CsCoB3F12 (Cm)

The starting structure is that of CsPbB3F12 (Cm), with Pb replaced by Co.

Method
VASP relaxed the atoms and the lattice in PBE+U, with PBE PAW potentials (B, F, Co, Cs_sv), a 520 eV cutoff, Gaussian smearing of 0.05 eV, U = 3.32 eV on Co d and 4×4×4 k-points along the computed cell's own vectors. r2SCAN was run once at that geometry, with no U, from the same starting spins. The spins are collinear and spin–orbit coupling is left out, so no moment has an orbital part. An atom's moment is the part within a sphere round it, so the atoms' moments needn't add up to the cell's. In a test, such moments on V to Ni lay typically 0.2 to 0.4 μB from measured ordered moments.

Computing times, on virtual CPUs of a shared Intel Xeon server
Method | k-points | Work | Runs | Total CPU time
PBE+U (VASP) | 4×4×4 | 1 cell of 17 atoms, relaxed | 3 | 46 min
r2SCAN (VASP) | 4×4×4 | 1 cell of 17 atoms, fixed geometry | 1 | 48 min
A total includes any relaxation, mostly from another method's geometry, and further runs for band edges, spin states, other properties or references, whose cells and meshes can differ.

The atoms moved far, or the cell changed much in shape, as it relaxed. So its bonds may not be those of the starting structure. The relaxed crystal lies within 0.1 Å of the higher symmetry Amm2. In a test of crystals so near a higher symmetry, about one in twenty had stopped over 1 meV per atom short of its minimum. The PBE+U formation energy is against the pure elements, each relaxed by the same method but with no U on Co. It includes the fitted corrections of Wang et al. (2021) that the Materials Project uses: −0.462 eV for each F and −1.638 eV for each Co. In a test on known compounds, such values lay typically 0.05 eV per atom from measured enthalpies, and over 0.18 in one case of ten. It doesn't show whether the crystal is stable against other compounds.

Structure
The crystal is monoclinic (Cm). Its 17-atom cell in JSON:
{"lattice_angstrom": [[4.2324, -4.7692, 0.0333], [4.2324, 4.7692, 0.0333], [-0.082, 0.0, 6.4921]], "species": ["B", "B", "B", "F", "F", "F", "F", "F", "F", "F", "F", "F", "F", "F", "F", "Co", "Cs"], "fractional": [[0.0088, 0.0088, 0.4995], [0.0572, 0.4635, 0.0003], [0.4635, 0.0572, 0.0003], [0.9736, 0.2174, 0.5002], [0.2174, 0.9736, 0.5002], [0.9018, 0.9018, 0.3198], [0.9016, 0.9016, 0.6777], [0.8873, 0.5999, 0.9977], [0.1759, 0.4981, 0.8237], [0.9466, 0.2502, 0.9998], [0.1727, 0.5001, 0.1797], [0.4981, 0.1759, 0.8237], [0.5999, 0.8873, 0.9977], [0.2502, 0.9466, 0.9998], [0.5001, 0.1727, 0.1797], [0.9266, 0.9266, 0.999], [0.5188, 0.5188, 0.5013]]}

Spin moments in μB, in the same order of atoms:
PBE+U: 0.00 0.00 0.00 0.00 0.00 0.02 0.02 0.02 0.00 0.02 0.00 0.00 0.02 0.02 0.00 2.82 0.00
r2SCAN: 0.00 0.00 0.00 0.00 0.00 0.03 0.03 0.03 0.00 0.02 0.00 0.00 0.03 0.02 0.00 2.80 0.00

Results
Property | Method and value
Net spin moment of the 17-atom cell | PBE+U gives 3.00 μB, r2SCAN gives 3.00 μB
Formation energy | PBE+U gives −3.088 eV/atom
Volume | PBE+U gives 15.42 Å³ per atom

In PBE+U the state given has parallel spins, and a gap at the computed k-points. Its spins started with sizes of 4 μB on Co. The crystal was relaxed from a start with parallel spins. No other order was tried, so the true one is left open. The relaxation kept the symmetry of the atoms and their starting spins. Any distortions of under 0.02 Å were then averaged out.